Relaxed structures: RbCuS

The crystal structure of RbCuS was changed from I4/mmm to I-4m2 or Cmcm. The composition was held, and the atoms and the lattice relaxed within each structure's symmetry.

RbCuS (I4/mmm), started as I4/mmm, relaxed in r2SCAN+D4 (our DFT code):
{"group": "I4/mmm", "cell": {"a": 10.81, "c": 6.614}, "sites": [["Cu", "8h", 0.1285, 0.1285, 0.5], ["Rb", "8i", 0, 0.2939, 0], ["S", "8j", 0, 0.2777, 0.5]]}

RbCuS (I4/mmm), started as I4/mmm, relaxed in MS-PBEl (VASP):
{"group": "I4/mmm", "cell": {"a": 11.127, "c": 6.75}, "sites": [["Cu", "8h", 0.1245, 0.1245, 0.5], ["Rb", "8i", 0, 0.2972, 0], ["S", "8j", 0, 0.2725, 0.5]]}

RbCuS (Cmcm), relaxed in PBEsol (our DFT code):
{"group": "Cmcm", "cell": {"a": 6.518, "b": 11.436, "c": 5.295}, "sites": [["Cu", "4a", 0, 0, 0], ["Rb", "4c", 0, 0.3108, 0.75], ["S", "4c", 0, 0.1457, 0.25]]}

RbCuS (Cmcm), relaxed in r2SCAN+D4 (our DFT code):
{"group": "Cmcm", "cell": {"a": 6.596, "b": 11.158, "c": 5.348}, "sites": [["Cu", "4a", 0, 0, 0], ["Rb", "4c", 0, 0.3186, 0.25], ["S", "4c", 0, 0.1492, 0.75]]}

RbCuS (Cmcm), relaxed in MS-PBEl (VASP):
{"group": "Cmcm", "cell": {"a": 6.67, "b": 11.977, "c": 5.368}, "sites": [["Cu", "4a", 0, 0, 0], ["Rb", "4c", 0, 0.3095, 0.75], ["S", "4c", 0, 0.1409, 0.25]]}
